Relaxed structures: OsSe2

In OsSe2, every Os atom was replaced by Ru or Rh. Each began in the structure of OsSe2, and the atoms and the lattice relaxed within its symmetry.

OsSe2 (Pa-3), relaxed in PBEsol (VASP):
{"group": "Pa-3", "cell": {"a": 5.943}, "sites": [["Os", "4a", 0, 0, 0], ["Se", "8c", 0.1224, 0.6224, 0.8776]]}

RuSe2 (Pa-3), relaxed in PBEsol (VASP):
{"group": "Pa-3", "cell": {"a": 5.919}, "sites": [["Ru", "4a", 0, 0, 0], ["Se", "8c", 0.1213, 0.6213, 0.8787]]}

RhSe2 (Pa-3), relaxed in r2SCAN (VASP):
{"group": "Pa-3", "cell": {"a": 6.052}, "sites": [["Rh", "4a", 0, 0, 0], ["Se", "8c", 0.1224, 0.6224, 0.8776]]}

RhSe2 (Pa-3), held on the lattice of OsSe2, relaxed in PBEsol (VASP):
{"group": "Pa-3", "cell": {"a": 5.943}, "sites": [["Rh", "4a", 0, 0, 0], ["Se", "8c", 0.1249, 0.6249, 0.8751]]}

RhSe2 (Pa-3), held on the lattice of OsSe2, relaxed in PBE (Quantum ESPRESSO):
{"group": "Pa-3", "cell": {"a": 6.007}, "sites": [["Rh", "4a", 0, 0, 0], ["Se", "8c", 0.1235, 0.6235, 0.8765]]}
